Relaxed structures: YNiBi

Biaxial strain was applied to YNiBi in the (001) plane. Positive strain is tensile. The atoms and the rest of the lattice relaxed, so that the only stress is the imposed one.

YNiBi (F-43m), relaxed in r2SCAN (VASP):
{"group": "F-43m", "cell": {"a": 6.45}, "sites": [["Bi", "4a", 0, 0, 0], ["Ni", "4c", 0.25, 0.25, 0.25], ["Y", "4b", 0, 0, 0.5]]}

YNiBi (F-43m), relaxed in optB88-vdW (SIESTA):
{"group": "F-43m", "cell": {"a": 6.479}, "sites": [["Bi", "4a", 0, 0, 0], ["Ni", "4d", 0.25, 0.25, 0.75], ["Y", "4b", 0, 0, 0.5]]}

YNiBi (F-43m), -2% biaxial strain in the (001) plane, relaxed in r2SCAN (VASP):
{"group": "I-4m2", "cell": {"a": 4.47, "c": 6.514}, "sites": [["Bi", "2a", 0, 0, 0], ["Ni", "2d", 0, 0.5, 0.75], ["Y", "2b", 0, 0, 0.5]]}

YNiBi (F-43m), -2% biaxial strain in the (001) plane, relaxed in PBEsol (VASP):
{"group": "I-4m2", "cell": {"a": 4.428, "c": 6.454}, "sites": [["Bi", "2a", 0, 0, 0], ["Ni", "2d", 0, 0.5, 0.75], ["Y", "2b", 0, 0, 0.5]]}

YNiBi (F-43m), -2% biaxial strain in the (001) plane, relaxed in optB88-vdW (SIESTA):
{"group": "I-4m2", "cell": {"a": 4.49, "c": 6.55}, "sites": [["Bi", "2a", 0, 0, 0], ["Ni", "2d", 0, 0.5, 0.75], ["Y", "2b", 0, 0, 0.5]]}

YNiBi (F-43m), -1% biaxial strain in the (001) plane, relaxed in r2SCAN (VASP):
{"group": "I-4m2", "cell": {"a": 4.516, "c": 6.48}, "sites": [["Bi", "2a", 0, 0, 0], ["Ni", "2d", 0, 0.5, 0.75], ["Y", "2b", 0, 0, 0.5]]}

YNiBi (F-43m), -1% biaxial strain in the (001) plane, relaxed in PBEsol (VASP):
{"group": "I-4m2", "cell": {"a": 4.473, "c": 6.421}, "sites": [["Bi", "2a", 0, 0, 0], ["Ni", "2d", 0, 0.5, 0.75], ["Y", "2b", 0, 0, 0.5]]}

YNiBi (F-43m), -1% biaxial strain in the (001) plane, relaxed in optB88-vdW (SIESTA):
{"group": "I-4m2", "cell": {"a": 4.535, "c": 6.512}, "sites": [["Bi", "2a", 0, 0, 0], ["Ni", "2d", 0, 0.5, 0.75], ["Y", "2b", 0, 0, 0.5]]}

YNiBi (F-43m), +1% biaxial strain in the (001) plane, relaxed in r2SCAN (VASP):
{"group": "I-4m2", "cell": {"a": 4.607, "c": 6.422}, "sites": [["Bi", "2a", 0, 0, 0], ["Ni", "2d", 0, 0.5, 0.75], ["Y", "2b", 0, 0, 0.5]]}

YNiBi (F-43m), +1% biaxial strain in the (001) plane, relaxed in PBEsol (VASP):
{"group": "I-4m2", "cell": {"a": 4.563, "c": 6.361}, "sites": [["Bi", "2a", 0, 0, 0], ["Ni", "2d", 0, 0.5, 0.75], ["Y", "2b", 0, 0, 0.5]]}

YNiBi (F-43m), +1% biaxial strain in the (001) plane, relaxed in optB88-vdW (SIESTA):
{"group": "I-4m2", "cell": {"a": 4.627, "c": 6.449}, "sites": [["Bi", "2a", 0, 0, 0], ["Ni", "2d", 0, 0.5, 0.75], ["Y", "2b", 0, 0, 0.5]]}

YNiBi (F-43m), +2% biaxial strain in the (001) plane, relaxed in r2SCAN (VASP):
{"group": "I-4m2", "cell": {"a": 4.652, "c": 6.395}, "sites": [["Bi", "2a", 0, 0, 0], ["Ni", "2d", 0, 0.5, 0.75], ["Y", "2b", 0, 0, 0.5]]}

YNiBi (F-43m), +2% biaxial strain in the (001) plane, relaxed in PBEsol (VASP):
{"group": "I-4m2", "cell": {"a": 4.609, "c": 6.334}, "sites": [["Bi", "2a", 0, 0, 0], ["Ni", "2c", 0, 0.5, 0.25], ["Y", "2b", 0, 0, 0.5]]}

YNiBi (F-43m), +2% biaxial strain in the (001) plane, relaxed in WC (GPAW):
{"group": "I-4m2", "cell": {"a": 4.612, "c": 6.338}, "sites": [["Bi", "2a", 0, 0, 0], ["Ni", "2d", 0, 0.5, 0.75], ["Y", "2b", 0, 0, 0.5]]}

YNiBi (F-43m), +2% biaxial strain in the (001) plane, relaxed in optB88-vdW (SIESTA):
{"group": "I-4m2", "cell": {"a": 4.673, "c": 6.418}, "sites": [["Bi", "2a", 0, 0, 0], ["Ni", "2c", 0, 0.5, 0.25], ["Y", "2b", 0, 0, 0.5]]}

YNiBi (F-43m), +2% biaxial strain in the (001) plane, other dimensions held, relaxed in r2SCAN (VASP):
{"group": "I-4m2", "cell": {"a": 4.652, "c": 6.451}, "sites": [["Bi", "2a", 0, 0, 0], ["Ni", "2d", 0, 0.5, 0.75], ["Y", "2b", 0, 0, 0.5]]}

YNiBi (F-43m), +2% biaxial strain in the (001) plane, other dimensions held, relaxed in PBEsol (VASP):
{"group": "I-4m2", "cell": {"a": 4.609, "c": 6.39}, "sites": [["Bi", "2a", 0, 0, 0], ["Ni", "2c", 0, 0.5, 0.25], ["Y", "2b", 0, 0, 0.5]]}

YNiBi (F-43m), +2% biaxial strain in the (001) plane, other dimensions held, relaxed in optB88-vdW (SIESTA):
{"group": "I-4m2", "cell": {"a": 4.673, "c": 6.479}, "sites": [["Bi", "2a", 0, 0, 0], ["Ni", "2c", 0, 0.5, 0.25], ["Y", "2b", 0, 0, 0.5]]}
